Relaxed structures: BaBiBS4

In BaBiBS4, every Bi atom was replaced by As, Y or La. Each began in the structure of BaBiBS4, and the atoms and the lattice relaxed within its symmetry.

BaBiBS4 (C2/m), relaxed in HSE06 (VASP):
{"group": "C2/m", "cell": {"a": 15.28, "b": 6.242, "c": 7.711, "beta": 101.14}, "sites": [["B", "4i", 0.1047, 0, 0.6587], ["Ba", "4i", 0.1795, 0, 0.1865], ["Bi", "4i", 0.0516, 0.5, 0.7574], ["S", "4i", 0.0352, 0, 0.8202], ["S", "4i", 0.1622, 0.5, 0.0408], ["S", "8j", 0.1406, 0.2473, 0.5741]]}

BaBiBS4 (C2/m), relaxed in PBEsol (VASP):
{"group": "C2/m", "cell": {"a": 14.503, "b": 6.18, "c": 7.507, "beta": 100.76}, "sites": [["B", "4i", 0.1021, 0, 0.6472], ["Ba", "4i", 0.1851, 0, 0.1939], ["Bi", "4i", 0.0327, 0.5, 0.756], ["S", "4i", 0.0332, 0, 0.8222], ["S", "4i", 0.15, 0.5, 0.0549], ["S", "8j", 0.1365, 0.2534, 0.5609]]}

BaAsBS4 (C2/m), relaxed in HSE06 (VASP):
{"group": "C2/m", "cell": {"a": 16.075, "b": 6.107, "c": 7.582, "beta": 102.05}, "sites": [["As", "4i", 0.0839, 0.5, 0.7404], ["B", "4i", 0.1101, 0, 0.6686], ["Ba", "4i", 0.1657, 0, 0.1719], ["S", "4i", 0.0344, 0, 0.806], ["S", "4i", 0.1693, 0.5, 0.0083], ["S", "8j", 0.1538, 0.2481, 0.5922]]}

BaAsBS4 (C2/m), relaxed in PBEsol (VASP):
{"group": "C2/m", "cell": {"a": 15.651, "b": 6.065, "c": 7.38, "beta": 103.07}, "sites": [["As", "4i", 0.0782, 0.5, 0.7415], ["B", "4i", 0.1089, 0, 0.6619], ["Ba", "4i", 0.1693, 0, 0.1784], ["S", "4i", 0.0324, 0, 0.8052], ["S", "4i", 0.1691, 0.5, 0.019], ["S", "8j", 0.1515, 0.2513, 0.5827]]}

BaYBS4 (C2/m), relaxed in HSE06 (VASP):
{"group": "C2/m", "cell": {"a": 14.38, "b": 6.112, "c": 7.476, "beta": 100.4}, "sites": [["B", "4i", 0.0942, 0, 0.6297], ["Ba", "4i", 0.1913, 0, 0.1957], ["S", "4i", 0.0327, 0, 0.8171], ["S", "4i", 0.1348, 0.5, 0.0597], ["S", "8j", 0.126, 0.2599, 0.5436], ["Y", "4i", 0.0108, 0.5, 0.7477]]}

BaYBS4 (C2/m), relaxed in PBEsol (VASP):
{"group": "C2/m", "cell": {"a": 14.13, "b": 6.069, "c": 7.375, "beta": 100.43}, "sites": [["B", "4i", 0.0949, 0, 0.6272], ["Ba", "4i", 0.192, 0, 0.1939], ["S", "4i", 0.0321, 0, 0.8178], ["S", "4i", 0.1372, 0.5, 0.0586], ["S", "8j", 0.1273, 0.2625, 0.5403], ["Y", "4i", 0.0094, 0.5, 0.7458]]}

BaLaBS4 (C2/m), relaxed in HSE06 (VASP):
{"group": "C2/m", "cell": {"a": 14.57, "b": 6.182, "c": 7.752, "beta": 100.7}, "sites": [["B", "4i", 0.0966, 0, 0.6327], ["Ba", "4i", 0.1911, 0, 0.195], ["La", "4i", 0.0106, 0.5, 0.7468], ["S", "4i", 0.0358, 0, 0.8157], ["S", "4i", 0.1416, 0.5, 0.0621], ["S", "8j", 0.1291, 0.2534, 0.5448]]}

BaLaBS4 (C2/m), relaxed in PBEsol (VASP):
{"group": "C2/m", "cell": {"a": 14.298, "b": 6.13, "c": 7.644, "beta": 100.84}, "sites": [["B", "4i", 0.0973, 0, 0.6313], ["Ba", "4i", 0.1912, 0, 0.1934], ["La", "4i", 0.0098, 0.5, 0.7455], ["S", "4i", 0.0352, 0, 0.8172], ["S", "4i", 0.1441, 0.5, 0.0625], ["S", "8j", 0.1306, 0.2556, 0.5419]]}

BaYBS4 (C2/m), held on the lattice of BaBiBS4, relaxed in HSE06 (VASP):
{"group": "C2/m", "cell": {"a": 15.256, "b": 6.241, "c": 7.71, "beta": 101.12}, "sites": [["B", "4i", 0.0936, 0, 0.6398], ["Ba", "4i", 0.1795, 0, 0.2166], ["S", "4i", 0.034, 0, 0.8198], ["S", "4i", 0.1242, 0.5, 0.0765], ["S", "8j", 0.1235, 0.2561, 0.5566], ["Y", "4i", 0.0195, 0.5, 0.7591]]}

BaYBS4 (C2/m), held on the lattice of BaBiBS4, relaxed in PBEsol (VASP):
{"group": "C2/m", "cell": {"a": 14.503, "b": 6.18, "c": 7.507, "beta": 100.76}, "sites": [["B", "4i", 0.0935, 0, 0.6299], ["Ba", "4i", 0.1895, 0, 0.1989], ["S", "4i", 0.0322, 0, 0.8174], ["S", "4i", 0.133, 0.5, 0.0604], ["S", "8j", 0.125, 0.26, 0.5447], ["Y", "4i", 0.0108, 0.5, 0.7479]]}
